Relaxed structures: ZrHf3O8

Films of ZrHf3O8 with (100) faces were cut to different thicknesses. Each has the bulk's composition, and bare surfaces. Indices refer to the conventional cell of the ordered crystal (Cmmm). On the tetragonal axes of the simpler crystal in which Hf and Zr aren't told apart, (100) is of the type {110}. The in-plane lattice was held at the bulk's, and all atoms relaxed.

ZrHf3O8 (Cmmm), relaxed in r2SCAN:
{"group": "Cmmm", "cell": {"a": 6.849, "b": 6.856, "c": 6.459}, "sites": [["Hf", "2a", 0, 0, 0], ["Hf", "4l", 0, 0.5, 0.2494], ["O", "4i", 0, 0.3051, 0], ["O", "4j", 0, 0.3065, 0.5], ["O", "8o", 0.1953, 0, 0.2482], ["Zr", "2d", 0, 0, 0.5]]}

The (100) surface of ZrHf3O8 (Cmmm), 3.4 Å film, relaxed in r2SCAN:
12
Lattice="6.4593 0 0 0 6.8564 0 0 0 15.6685" pbc="T T F"
O 1.605 3.428 6.556
O 4.855 3.428 6.556
Hf 1.615 0 7.834
Hf 4.845 0 7.834
O 0 1.239 7.834
O 3.23 1.228 7.834
Hf 0 3.428 7.834
Zr 3.23 3.428 7.834
O 0 5.617 7.834
O 3.23 5.629 7.834
O 1.605 3.428 9.113
O 4.855 3.428 9.113

The (100) surface of ZrHf3O8 (Cmmm), 3.4 Å film, relaxed in PBEsol:
12
Lattice="6.4348 0 0 0 6.842 0 0 0 15.6685" pbc="T T F"
O 1.601 3.421 6.558
O 4.834 3.421 6.558
Hf 1.609 0 7.834
Hf 4.826 0 7.834
O 0 1.243 7.834
O 3.217 1.233 7.834
Hf 0 3.421 7.834
Zr 3.217 3.421 7.834
O 0 5.599 7.834
O 3.217 5.609 7.834
O 1.601 3.421 9.111
O 4.834 3.421 9.111

The (100) surface of ZrHf3O8 (Cmmm), 6.8 Å film, relaxed in r2SCAN:
24
Lattice="6.4593 0 0 0 6.8564 0 0 0 19.0858" pbc="T T F"
O 1.603 3.428 6.376
O 4.857 3.428 6.376
Hf 0 3.428 7.503
Zr 3.23 3.428 7.458
O 0 1.297 7.748
O 0 5.559 7.748
O 3.23 1.288 7.758
O 3.23 5.569 7.758
Hf 1.613 0 8.113
Hf 4.846 0 8.113
O 1.595 3.428 9.064
O 4.864 3.428 9.064
O 1.595 0 10.022
O 4.864 0 10.022
Hf 1.613 3.428 10.972
Hf 4.846 3.428 10.972
O 0 2.131 11.338
O 3.23 2.141 11.328
O 0 4.726 11.338
O 3.23 4.716 11.328
Hf 0 0 11.582
Zr 3.23 0 11.628
O 1.603 0 12.71
O 4.857 0 12.71

The (100) surface of ZrHf3O8 (Cmmm), 6.8 Å film, relaxed in PBEsol:
24
Lattice="6.4348 0 0 0 6.842 0 0 0 19.0858" pbc="T T F"
O 1.599 3.421 6.376
O 4.836 3.421 6.376
Hf 0 3.421 7.507
Zr 3.217 3.421 7.465
O 0 1.294 7.749
O 0 5.548 7.749
O 3.217 1.286 7.758
O 3.217 5.556 7.758
Hf 1.608 0 8.119
Hf 4.827 0 8.119
O 1.592 3.421 9.059
O 4.843 3.421 9.059
O 1.592 0 10.027
O 4.843 0 10.027
Hf 1.608 3.421 10.967
Hf 4.827 3.421 10.967
O 0 2.127 11.337
O 3.217 2.135 11.328
O 0 4.715 11.337
O 3.217 4.707 11.328
Hf 0 0 11.579
Zr 3.217 0 11.621
O 1.599 0 12.71
O 4.836 0 12.71

The (100) surface of ZrHf3O8 (Cmmm), 10.3 Å film, relaxed in r2SCAN:
36
Lattice="6.4593 0 0 0 6.8564 0 0 0 22.5031" pbc="T T F"
O 1.605 3.428 6.533
O 4.854 3.428 6.533
Zr 3.23 3.428 7.643
O 0 1.271 7.683
O 3.23 1.258 7.689
Hf 0 3.428 7.691
O 0 5.586 7.683
O 3.23 5.598 7.689
Hf 1.613 0 7.942
Hf 4.846 0 7.942
O 1.594 3.428 9.194
O 4.865 3.428 9.194
O 1.6 0 9.906
O 4.859 0 9.906
Hf 0 0 11.252
Zr 3.23 0 11.252
O 0 2.047 11.252
O 3.23 2.053 11.252
Hf 1.61 3.428 11.252
Hf 4.85 3.428 11.252
O 0 4.81 11.252
O 3.23 4.803 11.252
O 1.6 0 12.597
O 4.859 0 12.597
O 1.594 3.428 13.31
O 4.865 3.428 13.31
Hf 1.613 0 14.561
Hf 4.846 0 14.561
O 0 1.271 14.82
O 3.23 1.258 14.814
Hf 0 3.428 14.812
O 0 5.586 14.82
O 3.23 5.598 14.814
Zr 3.23 3.428 14.861
O 1.605 3.428 15.97
O 4.854 3.428 15.97

The (100) surface of ZrHf3O8 (Cmmm), 10.3 Å film, relaxed in PBEsol:
36
Lattice="6.4348 0 0 0 6.842 0 0 0 22.5031" pbc="T T F"
O 1.601 3.421 6.539
O 4.833 3.421 6.539
O 0 1.268 7.681
O 3.217 1.257 7.686
Hf 0 3.421 7.698
Zr 3.217 3.421 7.653
O 0 5.574 7.681
O 3.217 5.585 7.686
Hf 1.607 0 7.949
Hf 4.827 0 7.949
O 1.591 3.421 9.196
O 4.843 3.421 9.196
O 1.596 0 9.91
O 4.839 0 9.91
Hf 0 0 11.252
Zr 3.217 0 11.252
O 0 2.043 11.252
O 3.217 2.047 11.252
Hf 1.604 3.421 11.252
Hf 4.83 3.421 11.252
O 0 4.799 11.252
O 3.217 4.795 11.252
O 1.596 0 12.593
O 4.839 0 12.593
O 1.591 3.421 13.307
O 4.843 3.421 13.307
Hf 1.607 0 14.554
Hf 4.827 0 14.554
O 0 1.268 14.823
O 3.217 1.257 14.817
Hf 0 3.421 14.806
O 0 5.574 14.823
O 3.217 5.585 14.817
Zr 3.217 3.421 14.85
O 1.601 3.421 15.964
O 4.833 3.421 15.964
